Relaxed structures from a DFT study of Sb on In's site in ZnInGaO4 (R3m)

They can include metastable forms and reference structures, such as a clean host or a free molecule. Learned potentials proposed many of the starting structures, and made any amorphous part.

A periodic cell (Ga9In8O36SbZn9, charge +2), relaxed in r2SCAN:
63
Lattice="-4.966 -8.6013 0 4.966 -8.6013 0 -1.6553 -4.7785 8.5883" pbc="T T T"
Zn -3.294 -5.72 0.015
Zn -1.659 -2.89 0.017
Zn 0.011 -11.475 0.053
O 0.011 -15.274 0.498
O -1.662 -12.432 0.548
O -3.298 -9.566 0.515
O 3.301 -9.576 0.499
O 0.004 -9.548 0.548
O 1.671 -12.434 0.581
O -1.662 -6.687 0.572
O 1.662 -6.695 0.557
O -0.006 -3.821 0.572
O -0.002 -17.2 2.426
Ga 0.001 -15.305 2.453
Ga -1.649 -12.422 2.516
Ga 1.654 -12.422 2.54
O 0.004 -11.469 2.488
Ga 0.002 -9.563 2.516
Ga -3.323 -9.55 2.455
Ga 3.324 -9.55 2.454
Ga -1.662 -6.696 2.544
Ga 1.667 -6.696 2.529
Ga 0.003 -3.813 2.544
O -1.627 -14.348 2.553
O 1.631 -14.349 2.575
O -3.305 -11.444 2.562
O 3.311 -11.439 2.573
O -1.673 -8.618 2.562
O 1.681 -8.619 2.556
O 0.004 -5.736 2.556
O -1.499 -18.069 4.508
O 0 -15.471 4.507
O -3.282 -15.307 4.508
O -4.963 -12.396 4.515
O -1.642 -12.419 4.471
O 1.646 -12.417 4.482
O 0.002 -9.572 4.472
O -3.465 -9.467 4.505
O -1.677 -6.707 4.515
Sb -0.006 -17.198 5.546
In -1.661 -14.318 5.525
In 1.663 -14.318 5.525
In -3.293 -11.486 5.522
In 3.301 -11.482 5.528
In -1.63 -8.607 5.523
In 1.638 -8.603 5.524
In -0.003 -11.467 5.55
In 0.003 -5.735 5.551
O -1.502 -16.334 6.599
O -3.304 -13.374 6.603
O -0.002 -13.414 6.568
O -1.69 -10.491 6.59
O 1.683 -10.491 6.568
O -4.96 -10.333 6.579
O -3.463 -7.739 6.58
O -0.001 -7.653 6.603
O -1.661 -4.775 6.594
Zn -0.004 -13.379 8.547
Zn 1.651 -10.51 8.548
Zn -3.303 -13.373 8.57
Zn -1.655 -10.515 8.586
Zn -0.003 -7.658 8.569
Zn -1.65 -4.782 8.556

A periodic cell (Ga9In8O36SbZn9), relaxed in r2SCAN:
63
Lattice="-4.966 -8.6013 0 4.966 -8.6013 0 -1.6553 -4.7785 8.5883" pbc="T T T"
Zn -0.022 -11.456 0.034
Zn -4.962 -8.604 0.001
Zn -3.307 -5.753 0.025
Zn 0.002 -5.737 0.005
Zn -1.638 -2.861 0.025
O 1.657 -12.425 0.546
O -0.009 -15.292 0.565
O -1.672 -12.436 0.571
O -3.303 -9.563 0.559
O 0.001 -9.538 0.571
O 3.306 -9.549 0.565
O -1.65 -6.7 0.573
O 1.663 -6.695 0.556
O 0.01 -3.825 0.573
O 0.007 -17.205 2.505
Ga -0.001 -15.294 2.524
O -1.65 -14.339 2.538
O 1.653 -14.337 2.516
Ga -1.657 -12.426 2.53
Ga 1.656 -12.423 2.52
O -3.307 -11.46 2.546
O 0.001 -11.468 2.491
O 3.312 -11.463 2.518
Ga -3.309 -9.557 2.522
Ga 0.002 -9.552 2.53
Ga 3.314 -9.552 2.524
O -1.66 -8.607 2.546
O 1.662 -8.603 2.539
Ga -1.65 -6.692 2.535
Ga 1.657 -6.69 2.523
O 0.004 -5.736 2.504
Ga 0.005 -3.825 2.535
O -1.629 -18.145 4.497
O -3.319 -15.286 4.472
O 0.002 -15.318 4.497
O -4.97 -12.43 4.476
O -1.641 -12.417 4.48
O 1.649 -12.42 4.473
O 0.002 -9.573 4.48
O -3.343 -9.538 4.509
O -1.652 -6.683 4.477
In -1.674 -14.319 5.544
In -3.3 -11.491 5.549
In -1.63 -8.599 5.55
In 1.632 -8.592 5.545
In 1.671 -14.316 5.55
In 0.001 -11.469 5.573
In 3.302 -11.491 5.55
In 0 -5.733 5.562
Sb 0 -17.202 5.675
O -3.315 -13.377 6.615
O -0.001 -13.387 6.609
O -1.661 -10.509 6.619
O 1.662 -10.506 6.608
O -0.004 -7.642 6.615
O -1.658 -4.776 6.622
O -1.771 -16.179 6.657
O -4.962 -10.635 6.651
O -3.203 -7.587 6.652
Zn -3.309 -13.38 8.575
Zn 0.001 -13.382 8.576
Zn 1.656 -10.514 8.576
Zn 0 -7.65 8.575

A periodic cell (Ga9In8O36SbZn9, charge +1, atomic moments summing to 0.7 μB), relaxed in r2SCAN:
63
Lattice="-4.966 -8.6013 0 4.966 -8.6013 0 -1.6553 -4.7785 8.5883" pbc="T T T"
Zn 0.009 -11.478 0.047
Zn -3.294 -5.732 0.006
Zn 0.001 -5.743 0.003
Zn -1.655 -2.892 0.012
O 0.012 -15.281 0.507
O -1.66 -12.439 0.549
O -3.295 -9.573 0.521
O 0.005 -9.552 0.549
O 3.302 -9.58 0.508
O 1.672 -12.442 0.574
O -1.662 -6.695 0.571
O 1.665 -6.703 0.555
O -0.002 -3.826 0.569
O 0.002 -17.207 2.431
Ga 0.003 -15.308 2.464
O -1.629 -14.351 2.548
Ga -1.648 -12.429 2.517
Ga 1.656 -12.428 2.536
O 0.005 -11.474 2.479
Ga -3.317 -9.558 2.467
Ga 0.005 -9.566 2.518
Ga 3.324 -9.556 2.464
Ga -1.659 -6.7 2.543
Ga 1.667 -6.7 2.527
O 0.005 -5.741 2.541
Ga 0.005 -3.822 2.541
O 1.637 -14.352 2.57
O -3.303 -11.454 2.559
O 3.313 -11.45 2.563
O -1.667 -8.62 2.558
O 1.679 -8.621 2.553
O -1.515 -18.084 4.504
O 0 -15.454 4.503
O -3.286 -15.308 4.502
O -4.96 -12.409 4.509
O -1.634 -12.423 4.472
O 1.648 -12.421 4.481
O 0.005 -9.581 4.472
O -3.441 -9.485 4.503
O -1.666 -6.708 4.511
In -1.663 -14.323 5.531
In 1.669 -14.323 5.529
In -3.287 -11.491 5.528
In 3.304 -11.491 5.533
In -1.628 -8.615 5.53
In 1.638 -8.607 5.529
Sb 0.003 -17.206 5.559
In 0.002 -11.471 5.561
In 0.007 -5.741 5.557
O -1.526 -16.324 6.602
O -3.303 -13.378 6.607
O 0.003 -13.416 6.575
O -1.679 -10.503 6.602
O 1.686 -10.5 6.577
O -4.956 -10.377 6.586
O -3.427 -7.725 6.588
O 0.002 -7.657 6.606
O -1.655 -4.781 6.603
Zn -0.002 -13.387 8.549
Zn -3.302 -13.38 8.57
Zn 1.653 -10.518 8.552
Zn -0.001 -7.663 8.569
Zn -1.648 -4.789 8.567

A periodic cell (Ga25In24O100SbZn25, charge +2), relaxed in r2SCAN:
175
Lattice="-8.2766 -4.7785 8.5883 0 9.557 8.5883 -8.2766 4.7785 -8.5883" pbc="T T T"
Ga -9.912 3.832 -6.146
Ga -6.637 3.832 -6.145
O -8.274 4.778 -6.148
Ga -8.274 6.669 -6.147
O -9.774 3.912 -4.072
O -6.781 3.915 -4.068
O -8.275 6.51 -4.071
In -13.249 1.906 -3.069
In -3.301 1.906 -3.07
In -8.275 10.521 -3.069
In -9.947 1.894 -3.05
In -6.604 1.893 -3.048
In -11.607 4.774 -3.047
Sb -8.28 4.781 -3.026
In -4.941 4.773 -3.048
In -9.937 7.666 -3.047
In -6.614 7.669 -3.05
O -11.558 2.883 -2.006
O -4.992 2.883 -2.007
O -8.275 3.049 -1.989
O -9.776 5.645 -1.986
O -6.778 5.643 -1.989
O -8.275 8.569 -2.006
Zn -11.598 2.861 -0.013
Zn -4.953 2.86 -0.013
Zn -8.276 8.614 -0.013
Zn -8.276 2.874 0.059
Zn -9.925 5.731 0.06
Zn -6.626 5.731 0.059
O -9.936 1.921 0.544
O -6.615 1.921 0.544
O -11.58 4.768 0.546
O -4.971 4.769 0.544
O -9.919 7.645 0.546
O -6.631 7.645 0.544
O -13.257 1.902 0.564
O -3.293 1.902 0.563
O -8.276 4.779 0.575
O -8.275 10.531 0.564
Ga -11.592 -0.958 2.519
Ga -8.275 -0.954 2.519
Ga -4.957 -0.957 2.519
O -9.939 0.003 2.497
O -6.61 0.003 2.497
Ga -13.257 1.901 2.531
Ga -9.938 1.909 2.532
Ga -6.612 1.909 2.532
Ga -3.291 1.901 2.53
O -11.606 2.854 2.521
O -8.275 2.86 2.5
O -4.943 2.854 2.518
Ga -14.901 4.773 2.518
Ga -11.591 4.772 2.534
Ga -4.959 4.772 2.532
Ga -1.649 4.772 2.519
O -13.242 5.723 2.497
O -9.935 5.737 2.5
O -6.614 5.736 2.5
O -3.307 5.723 2.497
Ga -13.239 7.644 2.519
Ga -3.311 7.644 2.519
Ga -9.927 7.653 2.534
Ga -6.622 7.652 2.532
O -11.577 8.607 2.497
O -8.274 8.625 2.522
O -4.971 8.606 2.497
Ga -11.583 10.519 2.518
Ga -8.274 10.531 2.531
Ga -4.966 10.518 2.519
O -13.278 -0.017 2.571
O -3.27 -0.017 2.568
O -14.928 2.842 2.57
O -1.62 2.841 2.568
Ga -8.275 4.778 2.551
O -9.925 11.508 2.569
O -6.624 11.509 2.571
O -11.596 -0.954 4.469
O -4.952 -0.953 4.469
O -8.275 -0.946 4.464
O -13.274 1.893 4.51
O -9.937 1.912 4.482
O -6.612 1.912 4.483
O -3.277 1.893 4.509
O -14.9 4.769 4.469
O -11.589 4.772 4.484
O -8.275 4.778 4.484
O -4.961 4.771 4.483
O -1.65 4.766 4.469
O -13.233 7.641 4.464
O -3.317 7.64 4.464
O -9.927 7.651 4.484
O -6.624 7.65 4.482
O -11.579 10.52 4.468
O -8.275 10.55 4.51
O -4.972 10.52 4.469
In -8.274 -2.866 5.514
In -9.927 0.003 5.544
In -6.622 0.002 5.544
In -13.237 5.736 5.544
In -3.313 5.735 5.544
In -14.895 8.6 5.513
In -11.586 8.597 5.544
In -4.965 8.597 5.544
In -1.654 8.599 5.514
In -11.579 2.87 5.565
In -8.275 2.866 5.561
In -4.969 2.87 5.565
In -9.931 5.734 5.563
In -6.619 5.734 5.561
In -8.274 8.594 5.565
O -9.937 -1.916 6.581
O -6.61 -1.915 6.582
O -11.606 0.948 6.617
O -8.275 0.946 6.612
O -4.942 0.947 6.618
O -13.259 3.808 6.616
O -9.932 3.821 6.615
O -6.617 3.821 6.614
O -3.29 3.807 6.618
O -14.903 6.685 6.582
O -11.594 6.694 6.613
O -8.275 6.692 6.615
O -4.956 6.694 6.612
O -1.646 6.683 6.582
O -13.24 9.565 6.582
O -9.927 9.579 6.616
O -6.623 9.578 6.617
O -3.309 9.565 6.581
Zn -9.935 -1.914 8.536
Zn -6.614 -1.913 8.536
Zn -14.9 6.686 8.536
Zn -1.649 6.685 8.536
Zn -13.24 9.562 8.536
Zn -3.31 9.561 8.535
Zn -8.275 0.945 8.581
Zn -11.577 0.953 8.593
Zn -4.971 0.952 8.594
Zn -13.239 3.831 8.593
Zn -9.929 3.823 8.583
Zn -6.621 3.823 8.583
Zn -3.31 3.83 8.594
Zn -11.595 6.695 8.581
Zn -8.275 6.688 8.583
Zn -4.956 6.695 8.581
Zn -9.937 9.551 8.593
Zn -6.613 9.551 8.593
O -8.274 -2.866 9.092
O -9.931 -0.029 9.147
O -6.619 -0.028 9.147
O -11.591 2.864 9.141
O -8.275 2.856 9.134
O -4.959 2.864 9.141
O -13.266 5.748 9.147
O -9.94 5.739 9.134
O -6.61 5.739 9.134
O -3.284 5.747 9.147
O -14.894 8.6 9.093
O -11.61 8.616 9.147
O -8.275 8.607 9.141
O -4.94 8.615 9.147
O -1.655 8.599 9.092
O -8.274 0.948 11.089
Ga -8.275 2.866 11.097
O -9.932 3.82 11.083
O -6.616 3.82 11.083
Ga -9.93 5.734 11.097
Ga -6.619 5.734 11.097
O -11.591 6.692 11.089
O -8.274 6.692 11.083
O -4.958 6.693 11.089
O -8.275 2.864 13.042
O -9.932 5.735 13.042
O -6.617 5.735 13.041
O -8.274 4.778 15.153
Zn -8.274 4.778 17.1

A periodic cell (Ga25In24O100SbZn25), relaxed in r2SCAN:
175
Lattice="-8.2766 -4.7785 8.5883 0 9.557 8.5883 -8.2766 4.7785 -8.5883" pbc="T T T"
Ga -9.93 3.823 -6.065
Ga -6.623 3.824 -6.067
O -8.276 4.778 -6.082
Ga -8.275 6.689 -6.065
O -9.912 3.833 -4.092
O -6.645 3.837 -4.09
O -8.275 6.67 -4.093
In -13.249 1.908 -3.038
In -9.947 1.879 -3.039
In -6.606 1.878 -3.039
In -3.304 1.908 -3.038
In -11.623 4.784 -3.038
In -4.929 4.783 -3.039
In -9.954 7.674 -3.039
In -6.6 7.676 -3.039
In -8.277 10.521 -3.039
Sb -8.275 4.778 -2.934
O -11.591 2.865 -1.984
O -4.963 2.866 -1.985
O -8.276 8.605 -1.984
O -8.275 2.737 -1.948
O -10.051 5.802 -1.947
O -6.507 5.798 -1.949
Zn -8.277 2.845 0.017
Zn -11.593 2.865 -0.013
Zn -4.961 2.865 -0.013
Zn -9.954 5.747 0.017
Zn -6.602 5.746 0.017
Zn -8.277 8.608 -0.013
O -8.277 4.779 0.539
O -13.248 1.908 0.557
O -9.944 1.905 0.559
O -6.61 1.904 0.559
O -3.305 1.908 0.557
O -11.601 4.772 0.559
O -4.953 4.773 0.559
O -9.933 7.661 0.559
O -6.621 7.661 0.559
O -8.276 10.52 0.557
Ga -11.587 -0.958 2.523
Ga -8.276 -0.957 2.522
Ga -4.966 -0.958 2.524
O -13.246 -0.004 2.522
O -9.931 -0.003 2.507
O -6.621 -0.003 2.507
O -3.307 -0.004 2.522
Ga -13.241 1.912 2.526
Ga -9.935 1.909 2.525
Ga -6.618 1.909 2.526
Ga -3.311 1.912 2.527
O -14.9 2.866 2.52
O -11.586 2.867 2.508
O -8.276 2.867 2.493
O -4.966 2.867 2.506
O -1.65 2.866 2.521
Ga -14.899 4.78 2.523
Ga -11.59 4.777 2.525
Ga -8.276 4.779 2.52
Ga -4.962 4.777 2.526
Ga -1.653 4.779 2.524
O -13.244 5.736 2.507
O -9.932 5.734 2.491
O -6.62 5.734 2.494
O -3.308 5.736 2.507
Ga -13.243 7.646 2.522
Ga -9.932 7.649 2.525
Ga -6.621 7.649 2.525
Ga -3.309 7.647 2.522
O -11.589 8.602 2.507
O -8.276 8.601 2.508
O -4.963 8.602 2.507
Ga -11.589 10.513 2.523
Ga -8.276 10.511 2.526
Ga -4.964 10.514 2.523
O -9.932 11.471 2.52
O -6.62 11.474 2.522
O -11.58 -0.96 4.475
O -8.277 -0.96 4.473
O -4.974 -0.96 4.475
O -13.234 1.917 4.473
O -9.927 1.913 4.472
O -6.627 1.913 4.473
O -3.32 1.917 4.473
O -14.898 4.789 4.474
O -11.585 4.784 4.472
O -8.277 4.78 4.469
O -4.969 4.783 4.473
O -1.655 4.788 4.475
O -13.247 7.649 4.473
O -9.935 7.642 4.472
O -6.62 7.642 4.472
O -3.307 7.648 4.473
O -11.595 10.508 4.475
O -8.277 10.503 4.473
O -4.959 10.508 4.475
In -8.276 -2.869 5.547
In -9.921 0 5.547
In -6.632 0 5.547
In -11.579 2.873 5.548
In -8.277 2.87 5.547
In -4.974 2.872 5.549
In -13.238 5.745 5.546
In -9.93 5.734 5.547
In -6.624 5.734 5.547
In -3.316 5.744 5.547
In -14.9 8.603 5.547
In -11.594 8.593 5.546
In -8.277 8.591 5.549
In -4.96 8.593 5.547
In -1.653 8.603 5.547
O -9.929 -1.914 6.609
O -6.624 -1.914 6.609
O -11.559 0.961 6.608
O -8.277 0.958 6.61
O -4.996 0.961 6.608
O -13.225 3.846 6.608
O -9.927 3.827 6.608
O -6.626 3.826 6.608
O -3.329 3.847 6.608
O -14.898 6.694 6.608
O -11.586 6.69 6.609
O -8.277 6.685 6.608
O -4.968 6.69 6.61
O -1.655 6.694 6.609
O -9.943 9.531 6.608
O -6.611 9.53 6.608
O -13.246 9.555 6.608
O -3.307 9.555 6.609
Zn -9.93 -1.911 8.577
Zn -6.622 -1.911 8.576
Zn -11.582 0.957 8.576
Zn -8.277 0.957 8.577
Zn -4.971 0.957 8.575
Zn -13.239 3.827 8.575
Zn -9.93 3.824 8.576
Zn -6.623 3.824 8.576
Zn -3.314 3.826 8.575
Zn -14.898 6.692 8.575
Zn -11.587 6.69 8.577
Zn -8.277 6.688 8.576
Zn -4.966 6.69 8.577
Zn -1.656 6.692 8.576
Zn -13.244 9.557 8.575
Zn -9.934 9.553 8.576
Zn -6.62 9.553 8.576
Zn -3.309 9.556 8.577
O -8.276 -2.867 9.144
O -9.929 -0.003 9.145
O -6.624 -0.002 9.144
O -11.586 2.869 9.141
O -8.277 2.868 9.142
O -4.968 2.869 9.141
O -13.245 5.739 9.144
O -9.933 5.735 9.142
O -6.621 5.735 9.142
O -3.309 5.738 9.144
O -14.899 8.602 9.143
O -11.592 8.602 9.144
O -8.277 8.6 9.141
O -4.962 8.601 9.145
O -1.655 8.602 9.144
O -8.276 0.957 11.095
Ga -8.276 2.868 11.111
O -9.93 3.823 11.094
O -6.621 3.823 11.093
Ga -9.931 5.734 11.112
Ga -6.622 5.734 11.112
O -11.585 6.689 11.094
O -8.276 6.689 11.093
O -4.967 6.689 11.095
O -8.277 2.87 13.062
O -9.931 5.734 13.062
O -6.623 5.733 13.062
O -8.277 4.779 15.197
Zn -8.277 4.779 17.164

A periodic cell (Ga9In8O36SbZn9, charge +2), relaxed in HSE06:
63
Lattice="-4.966 -8.6013 0 4.966 -8.6013 0 -1.6553 -4.7785 8.5883" pbc="T T T"
Zn -3.297 -5.718 0.015
Zn -1.663 -2.888 0.015
Zn 0.015 -11.477 0.052
O 0.009 -15.274 0.502
O -3.3 -9.564 0.52
O 3.299 -9.574 0.502
O -1.659 -12.43 0.553
O 1.672 -12.435 0.591
O 0.003 -9.551 0.553
O -1.663 -6.686 0.574
O 1.659 -6.693 0.56
O -0.007 -3.819 0.574
O -0.001 -17.202 2.429
Ga 0.001 -15.307 2.45
Ga 3.326 -9.549 2.45
Ga -1.649 -12.425 2.515
Ga 1.655 -12.423 2.541
O 0.003 -11.469 2.496
Ga -3.321 -9.55 2.455
Ga 0.004 -9.561 2.515
Ga -1.659 -6.698 2.542
Ga 1.669 -6.698 2.529
Ga 0.005 -3.815 2.542
O -1.625 -14.35 2.561
O 1.632 -14.353 2.576
O -3.304 -11.444 2.567
O 3.315 -11.438 2.574
O -1.673 -8.618 2.566
O 1.684 -8.619 2.562
O 0.007 -5.738 2.566
O -1.495 -18.066 4.515
O 0 -15.475 4.515
O -3.28 -15.308 4.515
O -4.963 -12.396 4.517
O -1.645 -12.421 4.472
O 1.65 -12.42 4.482
O 0.002 -9.567 4.473
O -3.469 -9.465 4.512
O -1.678 -6.707 4.517
Sb -0.003 -17.2 5.548
In -1.661 -14.32 5.526
In 1.66 -14.32 5.525
In -3.293 -11.481 5.521
In -0.003 -11.466 5.539
In 3.301 -11.479 5.526
In -1.635 -8.609 5.522
In 1.639 -8.604 5.525
In 0.004 -5.735 5.554
O -1.496 -16.338 6.586
O -3.302 -13.371 6.593
O -0.003 -13.41 6.557
O -1.687 -10.493 6.575
O 1.681 -10.493 6.557
O -4.962 -10.329 6.571
O -3.467 -7.739 6.571
O -0.002 -7.655 6.592
O -1.662 -4.773 6.584
Zn -0.008 -13.377 8.548
Zn 1.648 -10.507 8.549
Zn -3.304 -13.373 8.569
Zn -1.659 -10.511 8.583
Zn -0.003 -7.656 8.569
Zn -1.653 -4.781 8.555

A periodic cell (Ga9In8O36SbZn9), relaxed in HSE06:
63
Lattice="-4.966 -8.6013 0 4.966 -8.6013 0 -1.6553 -4.7785 8.5883" pbc="T T T"
Zn -0.023 -11.455 0.034
Zn -3.31 -5.755 0.024
Zn 0 -5.735 -0.001
Zn -1.637 -2.857 0.024
O -0.013 -15.293 0.572
O -1.674 -12.434 0.578
O 1.657 -12.425 0.553
O -3.307 -9.559 0.561
O -0.001 -9.537 0.578
O 3.305 -9.545 0.572
O -1.648 -6.701 0.575
O 1.66 -6.693 0.562
O 0.012 -3.824 0.576
O 0.005 -17.205 2.514
Ga -0.001 -15.293 2.527
O -1.651 -14.338 2.543
O 1.655 -14.337 2.52
Ga -1.656 -12.426 2.533
Ga 1.656 -12.424 2.524
O -3.305 -11.461 2.547
O 0.002 -11.469 2.501
O 3.312 -11.466 2.521
Ga -3.31 -9.557 2.522
Ga 0.002 -9.555 2.533
Ga 3.313 -9.554 2.526
O -1.658 -8.609 2.547
O 1.66 -8.603 2.544
Ga -1.649 -6.693 2.532
Ga 1.657 -6.691 2.527
O 0.006 -5.737 2.506
Ga 0.006 -3.826 2.533
O -1.64 -18.154 4.495
O -3.321 -15.285 4.474
O 0.004 -15.303 4.495
O -4.968 -12.435 4.473
O -1.644 -12.419 4.484
O 1.653 -12.423 4.478
O 0.002 -9.569 4.484
O -3.33 -9.546 4.505
O -1.647 -6.683 4.472
In -1.671 -14.32 5.548
In 1.635 -8.595 5.548
In 1.673 -14.319 5.552
In -3.302 -11.488 5.55
In 0.003 -11.469 5.568
In 3.305 -11.491 5.551
In -1.633 -8.597 5.55
In -0.003 -5.732 5.559
Sb 0.005 -17.205 5.679
O -3.315 -13.378 6.602
O 0.001 -13.381 6.6
O -4.961 -10.665 6.648
O -1.654 -10.512 6.606
O 1.658 -10.511 6.601
O -3.175 -7.572 6.649
O -0.003 -7.64 6.602
O -1.657 -4.776 6.608
O -1.797 -16.164 6.654
Zn -3.312 -13.38 8.571
Zn -0.002 -13.379 8.575
Zn 1.654 -10.512 8.576
Zn -0.001 -7.645 8.571
Zn -1.656 -4.779 8.583

A periodic cell (Ga9In8O36SbZn9, charge +1, net moment 1 μB), relaxed in HSE06:
63
Lattice="-4.966 -8.6013 0 4.966 -8.6013 0 -1.6553 -4.7785 8.5883" pbc="T T T"
Zn 0 -11.468 0.033
Zn -3.302 -5.733 0.01
Zn -1.651 -2.874 0.01
O 0.002 -15.282 0.527
O -3.304 -9.561 0.533
O 3.304 -9.562 0.527
O -1.663 -12.431 0.555
O 1.667 -12.43 0.566
O 0.003 -9.546 0.555
O -1.656 -6.69 0.567
O 1.66 -6.692 0.556
O 0 -3.821 0.567
O 0.003 -17.203 2.471
Ga 0.002 -15.299 2.479
O -1.637 -14.344 2.544
O 1.645 -14.344 2.546
Ga -1.651 -12.425 2.515
Ga 1.657 -12.424 2.526
O -3.304 -11.455 2.549
O 0.005 -11.469 2.493
O 3.315 -11.453 2.547
Ga -3.313 -9.555 2.478
Ga 0.005 -9.558 2.516
Ga 3.32 -9.552 2.478
O -1.663 -8.612 2.548
O 1.674 -8.611 2.546
Ga -1.653 -6.694 2.531
Ga 1.664 -6.693 2.522
O 0.007 -5.737 2.536
Ga 0.006 -3.821 2.531
O -1.559 -18.104 4.499
O 0.001 -15.398 4.497
O -3.294 -15.299 4.493
O -4.963 -12.409 4.494
O -1.642 -12.42 4.472
O 1.651 -12.421 4.475
O 0.003 -9.569 4.472
O -3.403 -9.503 4.498
O -1.665 -6.697 4.493
In -1.666 -14.316 5.535
In 1.668 -14.317 5.533
In -3.293 -11.487 5.532
In 3.301 -11.487 5.533
In -1.629 -8.604 5.532
In 1.634 -8.599 5.534
In 0.002 -5.734 5.547
Sb 0.001 -17.201 5.578
In 0.001 -11.467 5.551
O -1.598 -16.278 6.6
O -3.31 -13.375 6.595
O 0.001 -13.398 6.572
O -1.672 -10.501 6.585
O 1.674 -10.501 6.573
O -4.961 -10.447 6.589
O -3.363 -7.679 6.59
O -0.001 -7.645 6.595
O -1.657 -4.775 6.59
Zn -3.307 -13.375 8.568
Zn -0.004 -13.377 8.554
Zn -1.655 -10.512 8.578
Zn 1.651 -10.511 8.555
Zn -0.002 -7.651 8.568
Zn -1.653 -4.78 8.564

A periodic cell (Ga9In8O36SbZn9, charge +1, net moment 1 μB), relaxed in HSE06:
63
Lattice="-4.966 -8.6013 0 4.966 -8.6013 0 -1.6553 -4.7785 8.5883" pbc="T T T"
Zn 0.013 -11.481 0.046
Zn -3.295 -5.729 0.009
Zn -1.656 -2.89 0.012
O 0.011 -15.281 0.511
O -3.296 -9.57 0.525
O 3.303 -9.577 0.512
O -1.658 -12.436 0.555
O 1.674 -12.44 0.584
O 0.006 -9.556 0.554
O -1.659 -6.694 0.573
O 1.663 -6.7 0.559
O -0.001 -3.825 0.572
O 0.003 -17.208 2.436
Ga 0.004 -15.31 2.462
Ga -1.648 -12.431 2.519
Ga 1.658 -12.43 2.538
O 0.005 -11.475 2.491
Ga -3.315 -9.558 2.465
Ga 0.006 -9.566 2.519
Ga 3.326 -9.556 2.462
Ga -1.655 -6.702 2.54
Ga 1.669 -6.702 2.529
O 0.008 -5.742 2.55
Ga 0.008 -3.823 2.54
O -1.628 -14.354 2.554
O 1.638 -14.355 2.568
O -3.302 -11.453 2.561
O 3.316 -11.45 2.564
O -1.667 -8.622 2.56
O 1.681 -8.622 2.557
O -1.512 -18.081 4.51
O 0 -15.459 4.51
O -3.285 -15.309 4.507
O -4.962 -12.407 4.511
O -1.641 -12.426 4.474
O 1.652 -12.425 4.482
O 0.004 -9.575 4.475
O -3.448 -9.482 4.509
O -1.67 -6.708 4.511
In -1.661 -14.324 5.533
In 1.666 -14.326 5.53
In -3.29 -11.489 5.528
In 3.304 -11.488 5.532
In -1.631 -8.614 5.53
In 1.639 -8.607 5.531
Sb 0.002 -17.207 5.556
In 0.001 -11.473 5.55
In 0.005 -5.741 5.556
O -1.519 -16.329 6.591
O -3.303 -13.379 6.598
O 0.003 -13.413 6.567
O -1.677 -10.504 6.584
O 1.682 -10.503 6.567
O -4.957 -10.367 6.578
O -3.437 -7.731 6.578
O 0.001 -7.657 6.597
O -1.657 -4.781 6.591
Zn -3.301 -13.38 8.57
Zn -0.004 -13.384 8.551
Zn -1.655 -10.518 8.585
Zn 1.652 -10.514 8.553
Zn 0.001 -7.661 8.569
Zn -1.65 -4.787 8.562

A periodic cell (Ga9In8O36SbZn9, charge +2), relaxed in DD-RSH-CAM:
63
Lattice="-4.966 -8.6013 0 4.966 -8.6013 0 -1.6553 -4.7785 8.5883" pbc="T T T"
Zn -3.298 -5.715 0.02
Zn -1.666 -2.888 0.021
Zn 0.019 -11.48 0.06
O 0.009 -15.274 0.514
O -3.3 -9.563 0.532
O 3.3 -9.574 0.514
O -1.659 -12.43 0.565
O 1.673 -12.435 0.606
O 0.003 -9.552 0.565
O -1.663 -6.686 0.586
O 1.659 -6.693 0.571
O -0.007 -3.819 0.585
O -0.001 -17.202 2.427
Ga 0.001 -15.31 2.454
Ga -1.649 -12.425 2.52
Ga 1.655 -12.423 2.546
O 0.003 -11.469 2.499
Ga 0.004 -9.562 2.52
Ga -3.324 -9.549 2.459
Ga 3.328 -9.548 2.454
Ga -1.66 -6.698 2.546
Ga 1.67 -6.698 2.533
Ga 0.005 -3.814 2.546
O -1.624 -14.351 2.559
O 1.631 -14.354 2.574
O -3.304 -11.443 2.565
O 3.315 -11.437 2.572
O -1.674 -8.619 2.564
O 1.685 -8.619 2.561
O 0.007 -5.738 2.567
O -1.486 -18.061 4.518
O 0 -15.486 4.518
O -3.279 -15.309 4.516
O -4.963 -12.394 4.518
O -1.647 -12.422 4.472
O 1.652 -12.422 4.481
O 0.002 -9.565 4.472
O -3.479 -9.46 4.516
O -1.68 -6.707 4.518
Sb -0.005 -17.199 5.541
In -1.66 -14.321 5.518
In 1.659 -14.321 5.518
In -3.294 -11.481 5.513
In -0.003 -11.466 5.526
In 3.301 -11.478 5.519
In -1.636 -8.609 5.514
In 1.641 -8.604 5.517
In 0.004 -5.735 5.549
O -0.003 -13.41 6.543
O 1.68 -10.493 6.543
O -1.485 -16.344 6.572
O -3.302 -13.371 6.582
O -1.688 -10.493 6.559
O -4.961 -10.316 6.557
O -3.479 -7.746 6.556
O -0.002 -7.656 6.581
O -1.663 -4.773 6.573
Zn -3.304 -13.374 8.573
Zn -0.008 -13.379 8.551
Zn -1.659 -10.511 8.587
Zn 1.65 -10.507 8.551
Zn -0.002 -7.655 8.573
Zn -1.653 -4.78 8.559
